Cd6Rh2Pt (P-3m1)

Cd6Rh2Pt was modelled from Mg6Rh2Pt (P-3m1) by replacing Mg by Cd.

How was it computed?
VASP relaxed the cell in r2SCAN, with PBE PAW potentials (Rh_pv, Cd, Pt), a 450 eV cutoff, Gaussian smearing of 0.1 eV. A copy was also relaxed with PBEsol (VASP), the machine-learned potential SevenNet-0 and SOGGA11 (VASP).

Computing times, on virtual CPUs of a shared Intel Xeon server
Method | k-points | One run
r2SCAN (VASP) | 8×8×4 | not given
r2SCAN (GPAW) | 8×8×4 | 9.9 min on 8 CPUs
PBEsol (VASP) | 8×8×4 | not given
SOGGA11 (VASP) | 8×8×4 | not given
SevenNet-0 | n/a | under 1 s on 1 CPU
One run is the wall time to compute the 9-atom cell from scratch, at fixed geometry with those k-points, plus any analysis of its bands, orbitals and charges, which differs between methods.

SOGGA11 is a GGA of the Minnesota family, which keeps the gradient expansion to second order and was otherwise fitted to molecules. The density of states is a broadened average over interpolated bands, and can be 20% or more from the value at the Fermi level itself.

What does the calculation predict?
Property | Method and value
Formation energy (eV/atom) | r2SCAN gives −0.146, PBEsol gives −0.099, SevenNet-0 gives −0.117, SOGGA11 gives −0.060
Volume per atom (Å³) | r2SCAN gives 17.89, PBEsol gives 17.41, SevenNet-0 gives 18.59, SOGGA11 gives 18.93
Density of states at E_F (states/eV per atom) | r2SCAN gives 0.37, PBEsol gives 0.40, SOGGA11 gives 0.42

It has no band gap in r2SCAN.

What is known of its stability?
At 0 K, SevenNet-0 finds almost no stiffness against one strain.

Where are the atoms?
data_Cd6Rh2Pt
_symmetry_space_group_name_H-M 'P-3m1'
_symmetry_Int_Tables_number 164
_cell_length_a 4.628
_cell_length_b 4.628
_cell_length_c 8.684
_cell_angle_alpha 90
_cell_angle_beta 90
_cell_angle_gamma 120
loop_
_atom_site_label
_atom_site_fract_x
_atom_site_fract_y
_atom_site_fract_z
Cd1 0 0 0.3122
Cd2 0.3333 0.6667 0.0977
Cd3 0.3333 0.6667 0.4355
Rh1 0.6667 0.3333 0.2322
Pt1 0 0 0